Relaxed structures: Fe5Ir

Films of Fe5Ir were cut with (110) or (101) faces. Each has the bulk's composition, and bare surfaces. Indices refer to the conventional cell of the ordered crystal (P4/mmm). On the cubic axes of the simpler crystal in which Fe and Ir aren't told apart, (110) is of the type {110} and (101) is of the type {310}. The in-plane lattice was held at the bulk's, and all atoms relaxed.

Fe5Ir (P4/mmm), spin-polarized, relaxed in r2SCAN+rVV10:
{"group": "P4/mmm", "cell": {"a": 2.902, "c": 8.71}, "sites": [["Fe", "1a", 0, 0, 0], ["Fe", "2g", 0, 0, 0.3222], ["Fe", "2h", 0.5, 0.5, 0.1605], ["Ir", "1d", 0.5, 0.5, 0.5]]}

The (110) surface of Fe5Ir (P4/mmm), 7.9 Å film, spin-polarized, relaxed in r2SCAN:
24
Lattice="8.7373 0 0 0 4.1192 0 0 0 18.9465" pbc="T T F"
Fe 2.874 2.06 6.335
Fe 5.863 2.06 6.335
Fe 1.411 0 6.438
Fe 7.327 0 6.438
Ir 4.369 0 6.48
Fe 0 2.06 6.456
Fe 2.813 0 8.443
Fe 5.924 0 8.443
Fe 1.419 2.06 8.428
Ir 4.369 2.06 8.446
Fe 7.318 2.06 8.428
Fe 0 0 8.466
Fe 1.419 0 10.519
Ir 4.369 0 10.5
Fe 7.318 0 10.519
Fe 0 2.06 10.48
Fe 2.813 2.06 10.504
Fe 5.924 2.06 10.504
Fe 0 0 12.491
Fe 1.411 2.06 12.508
Ir 4.369 2.06 12.467
Fe 7.327 2.06 12.508
Fe 2.874 0 12.612
Fe 5.863 0 12.612

The (110) surface of Fe5Ir (P4/mmm), 7.9 Å film, spin-polarized, relaxed in PBEsol:
24
Lattice="8.7777 0 0 0 3.9632 0 0 0 18.9465" pbc="T T F"
Fe 2.844 1.982 6.431
Fe 5.934 1.982 6.431
Fe 1.429 0 6.506
Fe 7.348 0 6.506
Fe 0 1.982 6.51
Ir 4.389 0 6.588
Fe 0 0 8.46
Fe 2.759 0 8.471
Fe 6.019 0 8.471
Fe 1.405 1.982 8.459
Ir 4.389 1.982 8.497
Fe 7.373 1.982 8.459
Ir 4.389 0 10.449
Fe 1.405 0 10.487
Fe 7.373 0 10.487
Fe 0 1.982 10.486
Fe 2.759 1.982 10.476
Fe 6.019 1.982 10.476
Fe 0 0 12.436
Fe 1.429 1.982 12.44
Ir 4.389 1.982 12.358
Fe 7.348 1.982 12.44
Fe 2.844 0 12.516
Fe 5.934 0 12.516

The (110) surface of Fe5Ir (P4/mmm), 7.9 Å film, spin-polarized, relaxed in r2SCAN+rVV10:
24
Lattice="8.7103 0 0 0 4.104 0 0 0 18.9465" pbc="T T F"
Fe 2.863 2.052 6.338
Fe 5.847 2.052 6.338
Fe 1.407 0 6.44
Fe 7.303 0 6.44
Ir 4.355 0 6.486
Fe 0 2.052 6.459
Fe 2.803 0 8.446
Fe 5.907 0 8.446
Fe 1.414 2.052 8.43
Ir 4.355 2.052 8.448
Fe 7.296 2.052 8.43
Fe 0 0 8.467
Fe 1.414 0 10.516
Ir 4.355 0 10.499
Fe 7.296 0 10.516
Fe 0 2.052 10.479
Fe 2.803 2.052 10.501
Fe 5.907 2.052 10.501
Fe 0 0 12.487
Fe 1.407 2.052 12.506
Ir 4.355 2.052 12.461
Fe 7.303 2.052 12.506
Fe 2.863 0 12.609
Fe 5.847 0 12.609

The (101) surface of Fe5Ir (P4/mmm), 10.7 Å film, spin-polarized, relaxed in r2SCAN+rVV10:
24
Lattice="9.1803 0 0 0 2.902 0 0 0 22.8312" pbc="T T F"
Fe 1.217 1.451 6.449
Fe 5.781 0 6.46
Fe 8.47 0 7.231
Ir 3.894 1.451 7.273
Fe 1.962 0 8.194
Fe 6.674 1.451 8.194
Fe 4.842 0 9.12
Fe 0.122 1.451 9.087
Fe 7.518 0 10.036
Ir 2.932 1.451 10.067
Fe 0.988 0 10.916
Fe 5.737 1.451 10.967
Fe 3.946 0 11.915
Fe 8.378 1.451 11.864
Fe 6.596 0 12.795
Ir 2.002 1.451 12.764
Fe 0.092 0 13.711
Fe 4.812 1.451 13.745
Fe 2.972 0 14.638
Fe 7.44 1.451 14.637
Fe 5.645 0 15.6
Ir 1.04 1.451 15.558
Fe 8.334 0 16.371
Fe 3.718 1.451 16.382
